Relaxed structures: InGaAl2N4

In InGaAl2N4, every Ga atom was replaced by Sc or Y. Each began in the structure of InGaAl2N4, and the atoms and the lattice relaxed within its symmetry.

InGaAl2N4 (I-4), relaxed in LDA (GPAW):
{"group": "I-4", "cell": {"a": 4.54, "c": 9.012}, "sites": [["Al", "2a", 0, 0, 0], ["Al", "2c", 0, 0.5, 0.25], ["Ga", "2b", 0, 0, 0.5], ["In", "2d", 0, 0.5, 0.75], ["N", "8g", 0.2197, 0.2644, 0.1189]]}

InYAl2N4 (I-4), relaxed in LDA (GPAW):
{"group": "I-4", "cell": {"a": 4.788, "c": 8.966}, "sites": [["Al", "2a", 0, 0, 0], ["Al", "2c", 0, 0.5, 0.25], ["In", "2d", 0, 0.5, 0.75], ["N", "8g", 0.1981, 0.2447, 0.1274], ["Y", "2b", 0, 0, 0.5]]}

InScAl2N4 (I-4), held on the lattice of InGaAl2N4, relaxed in PBEsol (VASP):
{"group": "I-4", "cell": {"a": 4.564, "c": 9.055}, "sites": [["Al", "2a", 0, 0, 0], ["Al", "2c", 0, 0.5, 0.25], ["In", "2d", 0, 0.5, 0.75], ["N", "8g", 0.2085, 0.2572, 0.1218], ["Sc", "2b", 0, 0, 0.5]]}
